Orthorhombic Eu2Au5C4 from first principles

The starting structure is that of La2Rh5B4 (Fmmm), with La replaced by Eu, Rh replaced by Au, and B replaced by C.

Method
VASP relaxed the atoms and the lattice in PBE+U, with PBE PAW potentials (C, Eu, Au), a 520 eV cutoff, Gaussian smearing of 0.1 eV, U = 6 eV on Eu f and 6×6×6 k-points along the computed cell's own vectors. The spins are collinear and spin–orbit coupling is left out, so no moment has an orbital part. An atom's moment is the part within a sphere round it, so the atoms' moments needn't add up to the cell's. In a test, a search of spin orders like the one below ended with antiparallel spins for three in four known antiferromagnets, and with parallel ones for seven in eight ferromagnets.

Computing times, on virtual CPUs of a shared Intel Xeon server
Method | k-points | Work | Runs | Total CPU time
PBE+U (VASP) | 6×6×6 | 1 cell of 11 atoms, relaxed | 7 | 11 h
A total includes any relaxation, mostly from another method's geometry, and further runs for band edges, spin states, other properties or references, whose cells and meshes can differ.

A machine-learned potential finds that the relaxed structure, once disturbed, distorts and gains about 420 meV per atom or more. The PBE+U formation energy is against the pure elements, each relaxed by the same method, and has no fitted corrections. In a test on known compounds, such values lay typically 0.05 eV per atom from measured enthalpies, and over 0.18 in one case of ten.

Structure
The crystal is orthorhombic, Fmmm (No. 69), with a = 5.927 Å, b = 10.673 Å, c = 11.750 Å. These and the sites are of the conventional cell, and the computed one has 11 atoms.

Element | Site | Position | Spin moment in PBE+U (μB)
C | 16m | 0, 0.3428, 0.1200 | −0.02
Eu | 8i | 0, 0, 0.1649 | 6.76
Au | 8f | 1/4, 1/4, 1/4 | −0.02
Au | 8e | 1/4, 1/4, 0 | −0.01
Au | 4b | 0, 0, 1/2 | −0.01

Results
Net spin moment of the 11-atom cell: PBE+U gives 14.08 μB
Formation energy: PBE+U gives 0.935 eV/atom
Volume: PBE+U gives 16.89 Å³ per atom

In PBE+U the state given has parallel spins, and no gap or one of under 0.1 eV. Its spins started with sizes of 7 μB on Eu. The crystal was first relaxed from a start with parallel spins, and two other patterns of signs were then tried at that geometry. The first state is the one given. The nearest other had antiparallel spins that cancel, and lay 3 meV per atom of Eu above it. So small a difference leaves the true order open. The relaxation kept the symmetry of the atoms and their starting spins. Any distortions of under 0.02 Å were then averaged out.

As the formation energy is positive, the crystal is unstable against its elements in this method.